Computed properties of RuPtGeSi (P21)

The starting structure is that of CoSi (P2_13), with half of the Si replaced by Ge and Co replaced by equal parts of Ru and Pt in one ordered arrangement.

How was it computed?
Structure relaxed by PBE in the program VASP. Relaxed separately: the machine-learned potential PET-OMat-S.

Computing times, on virtual CPUs of a shared server
Method | k-points | One run
PBE (VASP) | 5×5×5 | 4.5 min on 1 CPU
PET-OMat-S | n/a | under 1 s on 1 CPU
One run is the wall time to compute the 8-atom cell from scratch, at fixed geometry with those k-points, plus any analysis of its bands, orbitals and charges, which differs between methods.

What does the calculation predict?
Formation energy (eV/atom): PBE gives −0.378, PET-OMat-S gives −0.389
Volume per atom (Å³): PBE gives 14.37, PET-OMat-S gives 14.38
Bulk modulus (GPa): PET-OMat-S gives 190

It has no band gap in PBE.

What is known of its stability?
At 0 K, PET-OMat-S finds no imaginary vibration in a supercell of 64 atoms.

Where are the atoms?
{"space_group": "P21 (No. 4)", "abc_angstrom": [4.865, 4.831, 4.892], "angles": [90, 90.94, 90], "sites": [["Si", "2a", 0.572, 0.8363, 0.1587], ["Ge", "2a", 0.1073, 0.1626, 0.347], ["Ru", "2a", 0.6035, 0.3397, 0.3333], ["Pt", "2a", 0.0858, 0.6614, 0.1517]]}